Relaxed structures: HfS3

In HfS3, one Hf atom in 8 was replaced by Ru or Te. All runs used one cell of 32 atoms, in which the atoms and the lattice relaxed.

HfS3 (P21/m), relaxed in optB88-vdW (CP2K):
{"group": "P2_1/m", "cell": {"a": 5.135, "b": 3.587, "c": 8.953, "beta": 97.22}, "sites": [["Hf", "2e", 0.2163, 0.75, 0.3448], ["S", "2e", 0.0291, 0.75, 0.8282], ["S", "2e", 0.2621, 0.25, 0.5542], ["S", "2e", 0.3804, 0.25, 0.1687]]}

Ru substituting for Hf in HfS3 (P21/m), 1 in 8, relaxed in HSE06+D3 (VASP):
32
Lattice="-5.1342 7.0653 -0.0203 -5.1342 -7.0653 -0.0203 3.9651 0 9.045" pbc="T T T"
S -3.412 -2.673 1.476
S -8.547 0.907 1.455
S -5.46 0.775 1.582
S -3.41 0.866 1.575
S -3.41 4.433 1.575
S -5.46 4.524 1.582
S -5.365 -2.934 1.852
S -0.231 1.167 1.873
Ru -4 -4.416 3.081
Hf -4.463 2.649 3.108
Hf -4.395 -0.944 3.169
Hf 0.739 -0.822 3.19
S -1.828 -4.416 4.043
S -7.005 -0.876 4.002
S -1.871 -0.89 4.022
S -2.053 2.649 4.019
S -4.415 -2.801 4.892
S 0.719 1.035 4.913
S -4.489 0.862 4.974
S -4.489 4.437 4.974
Hf -1.947 0.921 5.827
Hf -1.947 4.378 5.827
Hf -1.895 -2.642 5.889
Hf -7.03 0.875 5.869
S -2.908 -4.416 7.446
S -0.851 -4.416 7.429
S -5.996 -0.929 7.361
S -2.922 -0.868 7.422
S 2.212 -0.899 7.442
S -0.862 -0.837 7.381
S -2.958 2.649 7.444
S -0.901 2.649 7.379

Ru substituting for Hf in HfS3 (P21/m), 1 in 8, relaxed in rVV10 (our DFT code):
32
Lattice="-5.2075 7.1859 -0.017 -5.2075 -7.1859 -0.017 4.0157 0 8.957" pbc="T T T"
S -8.66 0.908 1.344
S -3.452 -2.704 1.361
S -5.559 0.797 1.503
S -3.453 0.887 1.472
S -3.453 4.502 1.472
S -5.559 4.593 1.503
S -5.463 -2.962 1.737
S -0.255 1.165 1.754
Ru -4.069 -4.491 3.011
Hf -4.526 2.695 3.048
Hf -4.461 -0.965 3.1
Hf 0.747 -0.832 3.117
S -1.862 -4.491 3.994
S -7.113 -0.894 3.96
S -1.905 -0.903 3.977
S -2.078 2.695 3.979
S -4.488 -2.836 4.869
S -4.556 0.871 4.943
S 0.72 1.04 4.886
S -4.556 4.518 4.943
Hf -1.981 0.937 5.817
Hf -1.981 4.453 5.817
Hf -1.927 -6.294 5.875
Hf -1.927 -2.688 5.875
S -0.847 -4.491 7.429
S -6.061 -0.942 7.365
S -0.853 -0.855 7.382
S -0.895 2.695 7.384
S -2.962 -4.491 7.465
S -2.97 -0.89 7.455
S 2.237 -0.906 7.472
S -3.011 2.695 7.473

Ru substituting for Hf in HfS3 (P21/m), 1 in 8, relaxed in r2SCAN+D3(BJ) (our DFT code):
32
Lattice="-5.1525 7.0954 -0.0034 -5.1525 -7.0954 -0.0034 3.9502 0 8.8857" pbc="T T T"
S -3.434 -2.68 1.395
S -8.587 0.906 1.391
S -5.51 0.784 1.519
S -3.439 0.873 1.495
S -3.439 4.448 1.495
S -5.51 4.538 1.519
S -5.413 -2.932 1.764
S -0.26 1.158 1.767
Ru -4.042 -4.435 3.014
Hf -4.495 2.661 3.048
Hf -4.429 -0.951 3.103
Hf 0.724 -0.823 3.107
S -1.857 -4.435 3.968
S -7.05 -0.882 3.95
S -1.897 -0.892 3.954
S -2.071 2.661 3.956
S -4.451 -2.808 4.842
S 0.702 1.034 4.846
S -4.519 0.862 4.92
S -4.519 4.459 4.92
Hf -1.915 -2.655 5.826
Hf -7.068 0.881 5.822
Hf -1.967 0.924 5.771
Hf -1.967 4.398 5.771
S -6.013 -0.928 7.317
S -0.86 -0.846 7.32
S -0.901 2.661 7.324
S -2.93 -4.435 7.4
S -0.851 -4.435 7.364
S -2.941 -0.878 7.384
S 2.211 -0.896 7.388
S -2.98 2.661 7.404

Ru substituting for Hf in HfS3 (P21/m), 1 in 8, relaxed in r2SCAN+D3(BJ)-ATM (our DFT code):
32
Lattice="-5.1624 7.1023 -0.0044 -5.1624 -7.1023 -0.0044 3.9593 0 8.9364" pbc="T T T"
S -3.438 -2.683 1.42
S -8.6 0.908 1.415
S -5.516 0.784 1.539
S -3.445 0.874 1.518
S -5.516 4.543 1.539
S -3.445 4.453 1.518
S -5.417 -2.935 1.787
S -0.254 1.16 1.791
Ru -4.048 -4.439 3.04
Hf -4.435 -0.951 3.127
Hf 0.727 -0.824 3.131
Hf -4.502 2.663 3.071
S -1.859 -4.439 3.993
S -7.062 -0.884 3.975
S -1.9 -0.892 3.979
S -2.076 2.663 3.981
S -4.458 -2.81 4.866
S -4.527 0.863 4.943
S 0.705 1.034 4.871
S -4.527 4.463 4.943
Hf -7.081 0.882 5.846
Hf -1.972 0.925 5.797
Hf -1.972 4.402 5.797
Hf -1.918 -2.657 5.851
S -6.029 -0.929 7.344
S -0.866 -0.846 7.348
S -0.906 2.663 7.35
S -2.935 -4.439 7.423
S -0.855 -4.439 7.392
S -2.948 -0.879 7.407
S 2.215 -0.896 7.411
S -2.986 2.663 7.43

Ru substituting for Hf in HfS3 (P21/m), 1 in 8, relaxed in optB88-vdW (CP2K):
32
Lattice="-5.1871 7.0855 -0.0033 -5.1871 -7.0855 -0.0033 3.9768 0 8.8671" pbc="T T T"
S -3.456 -2.659 1.356
S -8.644 0.888 1.352
S -5.553 0.785 1.518
S -3.453 0.877 1.485
S -3.453 4.437 1.485
S -5.553 4.529 1.518
S -5.464 -2.906 1.732
S -0.277 1.135 1.735
Ru -4.075 -4.428 3.001
Hf -4.519 2.657 3.046
Hf -4.453 -0.958 3.091
Hf 0.734 -0.814 3.095
S -7.097 -0.88 3.938
S -1.91 -0.891 3.941
S -2.075 2.657 3.945
S -1.868 -4.428 3.958
S -4.482 -2.795 4.85
S -4.546 0.858 4.918
S 0.705 1.024 4.854
S -4.546 4.456 4.918
Hf -1.926 -2.651 5.821
Hf -7.113 0.88 5.818
Hf -1.985 0.922 5.77
Hf -1.985 4.392 5.77
S -6.042 -0.927 7.306
S -0.855 -0.844 7.31
S -0.901 2.657 7.316
S -2.957 -4.428 7.393
S -0.846 -4.428 7.353
S -2.967 -0.881 7.386
S 2.22 -0.89 7.389
S -3.013 2.657 7.399

Te substituting for Hf in HfS3 (P21/m), 1 in 8, relaxed in HSE06+D3 (VASP):
32
Lattice="-5.1027 7.2599 -0.0708 -5.1027 -7.2599 -0.0708 4.0263 0 9.1755" pbc="T T T"
S -8.438 0.558 1.328
S -3.335 -2.373 1.398
S -5.361 -2.63 1.554
S -0.258 0.815 1.625
S -5.374 0.938 1.591
S -3.318 1.007 1.627
S -3.318 4.438 1.627
S -5.374 4.507 1.591
Hf -4.333 -0.851 3.101
Hf -4.333 6.296 3.101
Te -4.603 -4.537 3.162
Hf -4.395 2.722 3.168
S -6.898 -0.908 4.013
S -1.729 -4.537 4.125
S -1.795 -0.907 4.084
S -1.875 2.722 4.155
S -4.377 -2.709 4.948
S -4.331 0.902 5.001
S 0.725 0.894 5.019
S -4.331 4.543 5.001
Hf -6.879 0.935 5.825
Hf -1.776 -2.75 5.896
Hf -1.827 0.871 5.954
Hf -1.827 4.574 5.954
S -2.847 -4.537 7.415
S -2.858 -0.954 7.436
S -5.905 -0.894 7.396
S -0.794 -4.537 7.494
S -0.803 -0.921 7.467
S 2.245 -0.86 7.507
S -2.851 2.722 7.457
S -0.798 2.722 7.454

Te substituting for Hf in HfS3 (P21/m), 1 in 8, relaxed in rVV10 (our DFT code):
32
Lattice="-5.1784 7.3863 -0.051 -5.1784 -7.3863 -0.051 4.0512 0 9.0529" pbc="T T T"
S -3.381 -2.42 1.306
S -8.559 0.573 1.255
S -5.472 -2.651 1.44
S -0.293 0.805 1.491
S -5.495 0.958 1.509
S -3.38 1.026 1.531
S -3.38 4.514 1.531
S -5.495 4.582 1.509
Hf -4.414 -0.863 3.038
Hf -4.414 6.403 3.038
Te -4.663 -4.616 3.083
Hf -4.479 2.77 3.11
S -7.021 -0.926 3.979
S -1.843 -0.921 4.03
S -1.775 -4.616 4.079
S -1.951 2.77 4.114
S -4.458 -2.741 4.927
S -4.424 0.913 4.974
S 0.721 0.894 4.978
S -4.424 4.627 4.974
Hf -7.003 0.948 5.828
Hf -1.824 -2.795 5.879
Hf -1.879 0.894 5.932
Hf -1.879 4.645 5.932
S -2.906 -4.616 7.441
S -5.99 -0.917 7.409
S -0.802 2.77 7.445
S -0.797 -4.616 7.49
S -2.923 -0.965 7.453
S -0.812 -0.929 7.46
S 2.255 -0.881 7.504
S -2.911 2.77 7.496

Te substituting for Hf in HfS3 (P21/m), 1 in 8, relaxed in r2SCAN+D3(BJ) (our DFT code):
32
Lattice="-5.1246 7.2884 -0.0351 -5.1246 -7.2884 -0.0351 3.9821 0 8.9721" pbc="T T T"
S -3.38 -2.401 1.337
S -8.504 0.579 1.302
S -5.434 -2.63 1.477
S -0.309 0.808 1.512
S -5.451 0.941 1.526
S -3.374 1.007 1.545
S -5.451 4.525 1.526
S -3.374 4.459 1.545
Hf -4.388 -0.855 3.04
Hf -4.388 6.321 3.04
Te -4.645 -4.555 3.096
Hf -4.45 2.733 3.104
S -1.77 -4.555 4.048
S -6.963 -0.913 3.969
S -1.839 -0.909 4.004
S -1.932 2.733 4.079
S -4.425 -2.716 4.899
S -4.386 0.903 4.947
S 0.7 0.894 4.934
S -4.386 4.563 4.947
Hf -1.812 -2.759 5.827
Hf -6.936 0.937 5.792
Hf -1.866 0.881 5.881
Hf -1.866 4.585 5.881
S -2.873 -4.555 7.372
S -0.799 -4.555 7.419
S -2.89 -0.954 7.386
S -5.938 -0.904 7.355
S -0.814 -0.918 7.39
S 2.235 -0.868 7.421
S -2.881 2.733 7.419
S -0.807 2.733 7.379

Te substituting for Hf in HfS3 (P21/m), 1 in 8, relaxed in r2SCAN+D3(BJ)-ATM (our DFT code):
32
Lattice="-5.134 7.2971 -0.0369 -5.134 -7.2971 -0.0369 3.9921 0 9.0219" pbc="T T T"
S -8.52 0.57 1.316
S -3.386 -2.394 1.353
S -5.438 -2.633 1.497
S -0.304 0.809 1.534
S -5.456 0.942 1.546
S -5.456 4.531 1.546
S -3.378 1.011 1.571
S -3.378 4.461 1.571
Te -4.659 -4.561 3.119
Hf -4.394 -0.855 3.062
Hf -4.458 2.736 3.129
Hf -4.394 6.328 3.062
S -6.974 -0.914 3.991
S -1.84 -0.91 4.028
S -1.77 -4.561 4.072
S -1.933 2.736 4.104
S -4.432 -2.718 4.921
S -4.392 0.904 4.97
S 0.702 0.894 4.958
S -4.392 4.569 4.97
Hf -6.947 0.938 5.814
Hf -1.813 -2.763 5.851
Hf -1.867 0.88 5.906
Hf -1.867 4.592 5.906
S -2.878 -4.561 7.393
S -0.804 -4.561 7.446
S -2.894 -0.956 7.409
S -5.951 -0.905 7.38
S -0.817 -0.92 7.417
S 2.24 -0.869 7.446
S -2.884 2.736 7.441
S -0.81 2.736 7.405

Te substituting for Hf in HfS3 (P21/m), 1 in 8, relaxed in optB88-vdW (CP2K):
32
Lattice="-5.1637 7.2972 -0.0327 -5.1637 -7.2972 -0.0327 4.009 0 8.9575" pbc="T T T"
S -3.385 -2.351 1.306
S -8.548 0.527 1.273
S -5.475 -2.578 1.418
S -0.311 0.754 1.451
S -5.498 0.954 1.525
S -5.498 4.519 1.525
S -3.39 1.025 1.561
S -3.39 4.448 1.561
Te -4.661 -4.561 3.04
Hf -4.423 -0.847 3.034
Hf -4.423 6.32 3.034
Hf -4.491 2.736 3.122
S -1.788 -4.561 4.046
S -7.02 -0.918 3.963
S -1.856 -0.907 3.995
S -1.98 2.736 4.088
S -4.459 -2.693 4.909
S 0.704 0.869 4.941
S -4.431 0.899 4.959
S -4.431 4.574 4.959
Hf -1.832 -2.76 5.827
Hf -6.995 0.936 5.794
Hf -1.888 0.885 5.883
Hf -1.888 4.588 5.883
S -2.907 -4.561 7.373
S -0.803 -4.561 7.413
S -2.922 -0.953 7.387
S -5.98 -0.907 7.354
S -0.816 -0.917 7.387
S 2.242 -0.871 7.419
S -2.911 2.736 7.434
S -0.808 2.736 7.376
